Computed properties of Ni2ZnHgGa2 (Pmmm)

This crystal was modelled from NiZnGa (P42/mmc) by making a 1 + 1 superlattice of Zn and Hg (001) planes.

We optimised the atoms and lattice with plane-wave r2SCAN in VASP, keeping the symmetry. We then ran the hybrid HSE06 (VASP) on the result. For comparison we relaxed it with PBEsol (VASP) and the machine-learned potential PET-OMat-S.

Computing times, on virtual CPUs of a shared Intel Xeon server
Method | k-points | One run
r2SCAN (VASP) | 9×9×7 | 4.2 min on 2 CPUs
PBEsol (VASP) | 9×9×7 | 2 min on 1 CPU
r2SCAN+rVV10 (VASP) | 9×9×7 | 6.7 min on 2 CPUs
SCAN+rVV10 (VASP) | 9×9×7 | 2.9 min on 6 CPUs
HSE06 (VASP) | 8×8×6 | 25 min on 16 CPUs
PET-OMat-S | n/a | under 1 s on 1 CPU
One run is the wall time to compute the 6-atom cell from scratch, at fixed geometry with those k-points, plus any analysis of its bands, orbitals and charges, which differs between methods. HSE06 (VASP) takes its exact exchange from every second k-point along each axis.

The properties listed below are for a state with no moment on Ni. Optical values are for the mean permittivity over polarisations, from direct transitions, broadened by 0.1 eV or more, and lack excitons, local fields and phonons. They have a k-mesh of their own (18×18×14), which can leave them a few per cent off. Free electrons have Gaussian fillings of 0.2 eV here, and an assumed damping of 0.1 eV. In tests on known metals, the reflectance of orange or red light was typically 5 points off, but up to 30 in coloured ones such as copper and gold. In tests on known crystals, the index and extinction at 193 nm were typically 0.1 off, and at times 0.6. HSE06 tends to make a metal's bands too wide and its moments too large, so a GGA is often nearer to measurement. The density of states is a broadened average over interpolated bands, and can be 20% or more from the value at the Fermi level itself. A review of the runs doubts the density of states, as the average over energy may be far from the value at the Fermi level itself, and can even change the other way.

The crystal is orthorhombic (Pmmm). Its primitive cell in POSCAR format:
Ni2ZnHgGa2
1.0
4.1165 0 0
0 4.3333 0
0 0 5.3892
Ni Hg Zn Ga
2 1 1 2
Direct
0 0 0.2633
0 0 0.7367
0 0.5 0
0.5 0 0.5
0 0.5 0.5
0.5 0 0

Property | Method and value
Formation energy (eV/atom) | r2SCAN gives −0.149, PBEsol gives −0.184, PET-OMat-S gives −0.146
Volume per atom (Å³) | r2SCAN gives 16.02, PBEsol gives 15.82, PET-OMat-S gives 16.56
Reflectance at 589 nm (%) | r2SCAN gives 38.3, PBEsol gives 39.7
Refractive index at 589 nm | r2SCAN gives 2.33, PBEsol gives 2.61
Extinction coefficient at 193 nm | r2SCAN gives 2.00, PBEsol gives 1.98
Bulk modulus (GPa) | PET-OMat-S gives 93
Density of states within 0.4 eV of E_F (states/eV per atom) | r2SCAN gives 0.39, HSE06 gives 0.28, PBEsol gives 0.41

It has no band gap in r2SCAN, and the states at the Fermi level are mainly Ni d. It has none in HSE06 either.

At 0 K, PET-OMat-S finds a vibration that is very soft or unstable.